Relaxed structures: WB3

In WB3, every W atom was replaced by V, Cr or Mo. Each began in the structure of WB3, and the atoms and the lattice relaxed within its symmetry.

WB3 (R-3m), relaxed in vdW-DF3-opt1 (Quantum ESPRESSO):
{"group": "R-3m", "cell": {"a": 5.192, "c": 9.382}, "sites": [["B", "18f", 0, 0.3351, 0], ["W", "6c", 0, 0, 0.1662]]}

WB3 (R-3m), relaxed in optB88-vdW (VASP):
{"group": "R-3m", "cell": {"a": 5.206, "c": 9.497}, "sites": [["B", "18f", 0, 0.335, 0], ["W", "6c", 0, 0, 0.1664]]}

VB3 (R-3m), relaxed in vdW-DF3-opt1 (Quantum ESPRESSO):
{"group": "R-3m", "cell": {"a": 5.187, "c": 8.545}, "sites": [["B", "18f", 0, 0.3353, 0], ["V", "6c", 0, 0, 0.1669]]}

VB3 (R-3m), relaxed in optB88-vdW (VASP):
{"group": "R-3m", "cell": {"a": 5.18, "c": 8.776}, "sites": [["B", "18f", 0, 0.3348, 0], ["V", "6c", 0, 0, 0.166]]}

CrB3 (R-3m), relaxed in optB88-vdW (VASP):
{"group": "R-3m", "cell": {"a": 5.13, "c": 8.416}, "sites": [["B", "18f", 0, 0.3336, 0], ["Cr", "6c", 0, 0, 0.1629]]}

MoB3 (R-3m), relaxed in optB88-vdW (VASP):
{"group": "R-3m", "cell": {"a": 5.212, "c": 9.451}, "sites": [["B", "18f", 0, 0.3349, 0], ["Mo", "6c", 0, 0, 0.165]]}

VB3 (R-3m), held on the lattice of WB3, relaxed in optB88-vdW (VASP):
{"group": "R-3m", "cell": {"a": 5.206, "c": 9.496}, "sites": [["B", "18f", 0, 0.333, 0], ["V", "6c", 0, 0, 0.163]]}
